Relaxed structures: Mg5Cd

One point defect at a time was put into Mg5Cd: Cd vacancy; Cd interstitial. The perfect cell has 36 atoms. Its lattice was held, and the atoms relaxed.

A neutral Cd vacancy in Mg5Cd (C2/m), 36-atom cell, relaxed in PBE (VASP):
35
Lattice="8.2259 -4.7545 0.0388 -8.2259 -4.7545 -0.0388 5.4349 0 -10.2356" pbc="T T T"
Mg 6.402 -7.939 -8.973
Mg 3.689 -6.307 -9.018
Mg 9.148 -6.318 -8.954
Cd 0.937 -4.754 -8.962
Mg 3.689 -3.202 -9.018
Mg 9.148 -3.191 -8.954
Mg 6.402 -1.57 -8.973
Cd 6.382 -4.754 -8.933
Cd 11.89 -4.754 -8.865
Mg 4.554 -7.927 -6.394
Mg 1.815 -6.338 -6.424
Mg 7.295 -6.329 -6.385
Mg -0.918 -4.754 -6.412
Mg 4.56 -4.754 -6.419
Mg 10.045 -4.754 -6.363
Mg 1.815 -3.171 -6.424
Mg 7.295 -3.179 -6.385
Mg 4.554 -1.582 -6.394
Mg -4.594 -4.754 -3.855
Mg 0.88 -7.919 -3.829
Mg -1.838 -6.316 -3.806
Mg 3.625 -6.336 -3.828
Mg 0.871 -4.754 -3.832
Mg 6.358 -4.754 -3.817
Mg -1.838 -3.193 -3.806
Mg 3.625 -3.172 -3.828
Mg 0.88 -1.59 -3.829
Mg -0.987 -7.96 -1.264
Mg -3.714 -6.332 -1.287
Cd -6.447 -4.754 -1.346
Cd 4.499 -4.754 -1.298
Mg -3.714 -3.177 -1.287
Mg -0.987 -1.549 -1.264
Mg 1.73 -6.3 -1.25
Mg 1.73 -3.209 -1.25

A neutral Cd interstitial in Mg5Cd (C2/m), 36-atom cell, relaxed in PBE (VASP):
37
Lattice="8.2259 -4.7545 0.0388 -8.2259 -4.7545 -0.0388 5.4349 0 -10.2356" pbc="T T T"
Cd 5.341 -5.629 -10.213
Mg 3.777 -3.289 -8.963
Mg 6.481 -7.865 -8.859
Mg 9.193 -3.074 -8.864
Mg 6.474 -1.437 -8.873
Mg 9.278 -6.283 -8.839
Cd 0.952 -4.644 -8.848
Cd 11.956 -4.805 -8.74
Mg 3.441 -6.446 -8.564
Mg 6.742 -4.43 -8.358
Mg -0.868 -4.672 -6.36
Mg 4.566 -7.962 -6.318
Mg 7.459 -6.281 -6.262
Mg 10.067 -4.689 -6.277
Mg 1.914 -3.146 -6.303
Mg 4.616 -1.625 -6.314
Mg 1.766 -6.27 -6.205
Mg 4.619 -4.743 -6.221
Cd 7.397 -2.977 -6.079
Mg -1.918 -2.889 -4.062
Mg -1.828 -6.28 -3.775
Mg 3.668 -6.241 -3.777
Mg -4.531 -4.695 -3.761
Mg 0.95 -7.929 -3.701
Mg 0.93 -4.692 -3.747
Mg 6.405 -4.633 -3.7
Mg 3.649 -3.098 -3.653
Mg 0.931 -1.574 -3.695
Cd -1.251 -4.202 -1.873
Mg 2.085 -6.408 -1.313
Cd -6.355 -4.802 -1.267
Mg -0.924 -7.995 -1.167
Cd 4.579 -4.646 -1.162
Mg -3.685 -3.082 -1.173
Mg -0.936 -1.44 -1.152
Mg -3.576 -6.227 -1.136
Mg 1.751 -3.241 -1.055
